Relaxed structures: AgNCO

In AgNCO, one Ag atom in 8 was replaced by Ti, Sb or W. All runs used one cell of 32 atoms, in which the atoms and the lattice relaxed.

Sb substituting for Ag in AgNCO (P21/m), 1 in 8, spin-polarized, relaxed in r2SCAN+D3(BJ):
32
Lattice="-0.2554 6.2938 5.9118 0.0306 -6.2123 5.8236 6.389 -0.1091 5.7443" pbc="T T T"
C 0.884 -1.353 2.317
O 1.32 -1.245 3.41
N 2.776 1.611 4.573
Ag 2.885 -3.223 5.715
Sb -0.041 -3.086 5.846
Ag 3.138 -0.034 5.806
Ag -0.184 3.167 5.89
Ag -0.067 0.031 6.074
N 3.501 -1.679 7.039
N 0.186 4.827 7.118
N 0.257 -1.463 7.541
O 1.811 1.588 7.967
C 3.993 -1.708 8.134
O 1.832 -4.536 8.222
O 4.957 1.177 8.202
C 3.838 4.706 8.431
C 0.813 -1.524 8.602
C 2.183 1.52 9.092
O 4.475 -1.744 9.214
C 2.314 -4.573 9.301
C 5.393 1.285 9.295
O 4.21 4.638 9.557
O 1.336 -1.602 9.663
N 6.05 -4.817 9.894
N 2.564 1.461 10.227
N 5.835 1.399 10.406
Ag 3.422 -3.057 11.72
Ag 3.026 0.007 11.674
N 3.488 -1.448 13.12
O 4.716 1.615 13.685
C 5.239 1.538 14.745
Ag 6.119 -0.018 17.273

Sb substituting for Ag in AgNCO (P21/m), 1 in 8, spin-polarized, relaxed in rVV10:
32
Lattice="-0.2926 6.4575 5.9875 -0.0575 -6.3551 5.8742 6.3947 -0.0741 5.7375" pbc="T T T"
C 0.808 -1.384 2.306
O 1.259 -1.274 3.405
N 2.832 1.658 4.583
Ag 2.851 -3.268 5.744
Ag 3.11 -0.011 5.834
Sb -0.116 -3.152 5.903
Ag -0.234 3.254 5.959
Ag -0.129 0.012 6.148
N 3.388 -1.681 7.086
N 0.051 4.96 7.178
N 0.124 -1.503 7.635
O 1.77 1.638 8.055
C 3.917 -1.709 8.176
O 1.735 -4.633 8.288
O 4.961 1.252 8.263
C 3.771 4.846 8.468
C 0.709 -1.544 8.694
C 2.156 1.588 9.188
O 4.427 -1.745 9.255
C 2.245 -4.669 9.367
C 5.411 1.362 9.363
O 4.157 4.797 9.601
O 1.254 -1.611 9.758
N 6.038 -4.875 9.907
N 2.559 1.554 10.328
N 5.876 1.474 10.478
Ag 3.311 -3.11 11.799
Ag 2.935 0.04 11.765
N 3.31 -1.474 13.202
O 4.615 1.691 13.772
C 5.16 1.624 14.837
Ag 5.999 0.068 17.382

W substituting for Ag in AgNCO (P21/m), 1 in 8, spin-polarized, relaxed in r2SCAN+D3(BJ):
32
Lattice="-0.0864 6.2422 5.8647 0.068 -6.05 5.6426 6.4949 0.0165 5.7493" pbc="T T T"
C 0.949 -1.395 2.306
O 1.401 -1.34 3.399
N 2.757 1.643 4.469
W 0.029 -2.977 5.698
Ag 3.131 -3.032 5.671
Ag 3.243 0.056 5.751
Ag -0.048 3.169 5.809
Ag 0.049 -0.042 5.87
N 3.729 -1.53 7.034
N 0.412 4.794 7.058
N 0.508 -1.683 7.268
O 1.947 -4.56 7.901
O 1.863 1.602 7.899
C 4.168 -1.45 8.147
O 5.085 1.452 8.104
C 0.935 -1.43 8.36
C 4.118 4.718 8.357
C 2.386 -4.487 8.998
C 2.281 1.637 9.01
O 4.607 -1.378 9.245
C 5.537 1.508 9.197
O 1.355 -1.179 9.443
O 4.536 4.753 9.469
N 6.046 -4.254 9.877
N 2.695 1.67 10.133
N 5.988 1.561 10.309
Ag 6.505 -5.896 11.275
Ag 3.423 -2.905 11.475
Ag 3.234 0.152 11.505
N 3.773 -1.365 12.877
O 5.112 1.484 13.568
C 5.533 1.735 14.651

W substituting for Ag in AgNCO (P21/m), 1 in 8, spin-polarized, relaxed in rVV10:
32
Lattice="-0.1927 6.3966 5.9424 -0.0536 -6.2063 5.7214 6.4208 0.0244 5.6985" pbc="T T T"
C 0.832 -1.42 2.297
O 1.303 -1.372 3.395
N 2.812 1.681 4.452
Ag 2.984 -3.104 5.694
W -0.088 -3.056 5.777
Ag 3.149 0.06 5.765
Ag -0.06 -0.12 5.94
Ag -0.158 3.246 5.887
N 3.486 -1.562 7.079
N 0.157 4.934 7.127
N 0.291 -1.799 7.406
O 1.806 -4.699 7.969
O 1.749 1.649 7.963
O 4.995 1.492 8.136
C 3.968 -1.473 8.185
C 3.93 4.833 8.389
C 0.709 -1.479 8.496
C 2.276 -4.613 9.066
C 2.175 1.683 9.083
C 5.466 1.54 9.233
O 4.438 -1.388 9.283
O 4.356 4.867 9.509
O 1.117 -1.161 9.581
N 5.952 -4.288 9.846
N 2.608 1.718 10.212
N 5.948 1.582 10.346
Ag 6.304 -5.967 11.312
Ag 3.26 -2.982 11.558
Ag 3.026 0.155 11.597
N 3.443 -1.409 12.983
O 4.934 1.471 13.613
C 5.342 1.789 14.698
